Relaxed structures: CuGa4Al

In CuGa4Al, one Al atom in 4 was replaced by Ge, In or Sn. All runs used one cell of 24 atoms, in which the atoms and the lattice relaxed.

CuGa4Al (I4/mcm), relaxed in r2SCAN (VASP):
{"group": "I4/mcm", "cell": {"a": 6.267, "c": 10.028}, "sites": [["Al", "4c", 0, 0, 0], ["Cu", "4a", 0, 0, 0.25], ["Ga", "16l", 0.1494, 0.3506, 0.3617]]}

CuGa4Al (I4/mcm), relaxed in PBEsol (GPAW):
{"group": "I4/mcm", "cell": {"a": 6.267, "c": 10.076}, "sites": [["Al", "4c", 0, 0, 0], ["Cu", "4a", 0, 0, 0.25], ["Ga", "16l", 0.1497, 0.3503, 0.3615]]}

Ge substituting for Al in CuGa4Al (I4/mcm), 1 in 4, relaxed in r2SCAN (VASP):
{"group": "P4/m", "cell": {"a": 6.287, "c": 10.052}, "sites": [["Al", "1b", 0, 0, 0.5], ["Al", "1c", 0.5, 0.5, 0], ["Al", "1d", 0.5, 0.5, 0.5], ["Cu", "2g", 0, 0, 0.2538], ["Cu", "2h", 0.5, 0.5, 0.2523], ["Ga", "8l", 0.1489, 0.3492, 0.3617], ["Ga", "8l", 0.151, 0.6463, 0.1391], ["Ge", "1a", 0, 0, 0]]}

Ge substituting for Al in CuGa4Al (I4/mcm), 1 in 4, relaxed in PBEsol (GPAW):
{"group": "P4/m", "cell": {"a": 6.268, "c": 10.151}, "sites": [["Al", "1b", 0, 0, 0.5], ["Al", "1c", 0.5, 0.5, 0], ["Al", "1d", 0.5, 0.5, 0.5], ["Cu", "2g", 0, 0, 0.2547], ["Cu", "2h", 0.5, 0.5, 0.2517], ["Ga", "8l", 0.1498, 0.3496, 0.3616], ["Ga", "8l", 0.1506, 0.6482, 0.1389], ["Ge", "1a", 0, 0, 0]]}

In substituting for Al in CuGa4Al (I4/mcm), 1 in 4, relaxed in r2SCAN (VASP):
{"group": "P4/m", "cell": {"a": 6.315, "c": 10.154}, "sites": [["Al", "1b", 0, 0, 0.5], ["Al", "1c", 0.5, 0.5, 0], ["Al", "1d", 0.5, 0.5, 0.5], ["Cu", "2g", 0, 0, 0.2589], ["Cu", "2h", 0.5, 0.5, 0.2545], ["Ga", "8l", 0.1488, 0.3491, 0.3638], ["Ga", "8l", 0.1552, 0.6385, 0.144], ["In", "1a", 0, 0, 0]]}

In substituting for Al in CuGa4Al (I4/mcm), 1 in 4, relaxed in PBEsol (GPAW):
{"group": "P4/m", "cell": {"a": 6.301, "c": 10.194}, "sites": [["Al", "1b", 0, 0, 0.5], ["Al", "1c", 0.5, 0.5, 0], ["Al", "1d", 0.5, 0.5, 0.5], ["Cu", "2g", 0, 0, 0.2581], ["Cu", "2h", 0.5, 0.5, 0.2544], ["Ga", "8l", 0.1491, 0.3491, 0.3632], ["Ga", "8l", 0.1546, 0.6408, 0.1432], ["In", "1a", 0, 0, 0]]}

Sn substituting for Al in CuGa4Al (I4/mcm), 1 in 4, relaxed in r2SCAN (VASP):
{"group": "P4/m", "cell": {"a": 6.328, "c": 10.176}, "sites": [["Al", "1b", 0, 0, 0.5], ["Al", "1c", 0.5, 0.5, 0], ["Al", "1d", 0.5, 0.5, 0.5], ["Cu", "2g", 0, 0, 0.2603], ["Cu", "2h", 0.5, 0.5, 0.2559], ["Ga", "8l", 0.149, 0.3481, 0.3643], ["Ga", "8l", 0.1564, 0.636, 0.1443], ["Sn", "1a", 0, 0, 0]]}

Sn substituting for Al in CuGa4Al (I4/mcm), 1 in 4, relaxed in PBEsol (GPAW):
{"group": "P4/m", "cell": {"a": 6.291, "c": 10.311}, "sites": [["Al", "1b", 0, 0, 0.5], ["Al", "1c", 0.5, 0.5, 0], ["Al", "1d", 0.5, 0.5, 0.5], ["Cu", "2g", 0, 0, 0.2603], ["Cu", "2h", 0.5, 0.5, 0.2567], ["Ga", "8l", 0.1492, 0.3485, 0.3639], ["Ga", "8l", 0.1564, 0.6387, 0.1441], ["Sn", "1a", 0, 0, 0]]}
